Relaxed structures: Ca2Pd3GaGe4

In Ca2Pd3GaGe4, one Ga atom in 4 was replaced by Li or Cd. All runs used one cell of 40 atoms, in which the atoms and the lattice relaxed.

Ca2Pd3GaGe4 (P-4m2), relaxed in r2SCAN:
{"group": "P-4m2", "cell": {"a": 4.17, "c": 10.847}, "sites": [["Ca", "2g", 0, 0.5, 0.251], ["Ga", "1b", 0.5, 0.5, 0], ["Ge", "1c", 0.5, 0.5, 0.5], ["Ge", "1d", 0, 0, 0.5], ["Ge", "2g", 0, 0.5, 0.8593], ["Pd", "1a", 0, 0, 0], ["Pd", "2g", 0, 0.5, 0.6324]]}

Ca2Pd3GaGe4 (P-4m2), relaxed in PBEsol:
{"group": "P-4m2", "cell": {"a": 4.133, "c": 10.837}, "sites": [["Ca", "2g", 0, 0.5, 0.2498], ["Ga", "1b", 0.5, 0.5, 0], ["Ge", "1c", 0.5, 0.5, 0.5], ["Ge", "1d", 0, 0, 0.5], ["Ge", "2g", 0, 0.5, 0.8587], ["Pd", "1a", 0, 0, 0], ["Pd", "2g", 0, 0.5, 0.6333]]}

Ca2Pd3GaGe4 (P-4m2), relaxed in HSE06:
{"group": "P-4m2", "cell": {"a": 4.16, "c": 10.93}, "sites": [["Ca", "2g", 0, 0.5, 0.2504], ["Ga", "1b", 0.5, 0.5, 0], ["Ge", "1c", 0.5, 0.5, 0.5], ["Ge", "1d", 0, 0, 0.5], ["Ge", "2g", 0, 0.5, 0.8593], ["Pd", "1a", 0, 0, 0], ["Pd", "2g", 0, 0.5, 0.6333]]}

Li substituting for Ga in Ca2Pd3GaGe4 (P-4m2), 1 in 4, relaxed in r2SCAN:
{"group": "I-4m2", "cell": {"a": 8.428, "c": 21.281}, "sites": [["Ca", "8i", 0, 0.2498, 0.8751], ["Ca", "8i", 0, 0.2511, 0.3746], ["Ga", "2b", 0, 0, 0.5], ["Ga", "4f", 0, 0.5, 0.0038], ["Ge", "2c", 0, 0.5, 0.25], ["Ge", "2d", 0, 0.5, 0.75], ["Ge", "4e", 0, 0, 0.2518], ["Ge", "8h", 0.2478, 0.2522, 0.75], ["Ge", "8i", 0, 0.2482, 0.07], ["Ge", "8i", 0, 0.2513, 0.568], ["Li", "2a", 0, 0, 0], ["Pd", "8g", 0.2445, 0.2445, 0], ["Pd", "8i", 0, 0.2496, 0.1861], ["Pd", "8i", 0, 0.2518, 0.6833]]}

Li substituting for Ga in Ca2Pd3GaGe4 (P-4m2), 1 in 4, relaxed in PBEsol:
{"group": "I-4m2", "cell": {"a": 8.349, "c": 21.268}, "sites": [["Ca", "8i", 0, 0.2502, 0.8753], ["Ca", "8i", 0, 0.2512, 0.3751], ["Ga", "2b", 0, 0, 0.5], ["Ga", "4f", 0, 0.5, 0.0037], ["Ge", "2c", 0, 0.5, 0.25], ["Ge", "2d", 0, 0.5, 0.75], ["Ge", "4e", 0, 0, 0.2514], ["Ge", "8h", 0.2483, 0.2516, 0.75], ["Ge", "8i", 0, 0.2462, 0.0699], ["Ge", "8i", 0, 0.2515, 0.5686], ["Li", "2a", 0, 0, 0], ["Pd", "8g", 0.2454, 0.2454, 0], ["Pd", "8i", 0, 0.2498, 0.1852], ["Pd", "8i", 0, 0.2514, 0.6831]]}

Li substituting for Ga in Ca2Pd3GaGe4 (P-4m2), 1 in 4, relaxed in HSE06:
{"group": "I-4m2", "cell": {"a": 8.408, "c": 21.439}, "sites": [["Ca", "8i", 0, 0.2496, 0.8754], ["Ca", "8i", 0, 0.2511, 0.375], ["Ga", "2b", 0, 0, 0.5], ["Ga", "4f", 0, 0.5, 0.0038], ["Ge", "2c", 0, 0.5, 0.25], ["Ge", "2d", 0, 0.5, 0.75], ["Ge", "4e", 0, 0, 0.2518], ["Ge", "8h", 0.2476, 0.2524, 0.75], ["Ge", "8i", 0, 0.2475, 0.07], ["Ge", "8i", 0, 0.2514, 0.5681], ["Li", "2a", 0, 0, 0], ["Pd", "8g", 0.2448, 0.2448, 0], ["Pd", "8i", 0, 0.2496, 0.1859], ["Pd", "8i", 0, 0.252, 0.6829]]}

Cd substituting for Ga in Ca2Pd3GaGe4 (P-4m2), 1 in 4, relaxed in r2SCAN:
{"group": "I-4m2", "cell": {"a": 8.401, "c": 21.584}, "sites": [["Ca", "8i", 0, 0.2483, 0.3741], ["Ca", "8i", 0, 0.2497, 0.8741], ["Cd", "2a", 0, 0, 0], ["Ga", "2b", 0, 0, 0.5], ["Ga", "4f", 0, 0.5, 0.0015], ["Ge", "2c", 0, 0.5, 0.25], ["Ge", "2d", 0, 0.5, 0.75], ["Ge", "4e", 0, 0, 0.2514], ["Ge", "8h", 0.2475, 0.2525, 0.75], ["Ge", "8i", 0, 0.2503, 0.5691], ["Ge", "8i", 0, 0.2584, 0.0727], ["Pd", "8g", 0.2479, 0.2479, 0], ["Pd", "8i", 0, 0.25, 0.1864], ["Pd", "8i", 0, 0.2518, 0.6832]]}

Cd substituting for Ga in Ca2Pd3GaGe4 (P-4m2), 1 in 4, relaxed in PBEsol:
{"group": "I-4m2", "cell": {"a": 8.324, "c": 21.557}, "sites": [["Ca", "8i", 0, 0.2484, 0.3744], ["Ca", "8i", 0, 0.2497, 0.8745], ["Cd", "2a", 0, 0, 0], ["Ga", "2b", 0, 0, 0.5], ["Ga", "4f", 0, 0.5, 0.001], ["Ge", "2c", 0, 0.5, 0.25], ["Ge", "2d", 0, 0.5, 0.75], ["Ge", "4e", 0, 0, 0.2512], ["Ge", "8h", 0.2481, 0.2519, 0.75], ["Ge", "8i", 0, 0.2503, 0.5696], ["Ge", "8i", 0, 0.2579, 0.0726], ["Pd", "8g", 0.2485, 0.2485, 0], ["Pd", "8i", 0, 0.25, 0.1855], ["Pd", "8i", 0, 0.2515, 0.683]]}

Cd substituting for Ga in Ca2Pd3GaGe4 (P-4m2), 1 in 4, relaxed in HSE06:
{"group": "I-4m2", "cell": {"a": 8.379, "c": 21.757}, "sites": [["Ca", "8i", 0, 0.2481, 0.3742], ["Ca", "8i", 0, 0.2495, 0.8744], ["Cd", "2a", 0, 0, 0], ["Ga", "2b", 0, 0, 0.5], ["Ga", "4f", 0, 0.5, 0.0014], ["Ge", "2c", 0, 0.5, 0.25], ["Ge", "2d", 0, 0.5, 0.75], ["Ge", "4e", 0, 0, 0.2514], ["Ge", "8h", 0.2474, 0.2526, 0.75], ["Ge", "8i", 0, 0.2503, 0.5692], ["Ge", "8i", 0, 0.2583, 0.0728], ["Pd", "8g", 0.2483, 0.2483, 0], ["Pd", "8i", 0, 0.25, 0.1861], ["Pd", "8i", 0, 0.252, 0.6827]]}
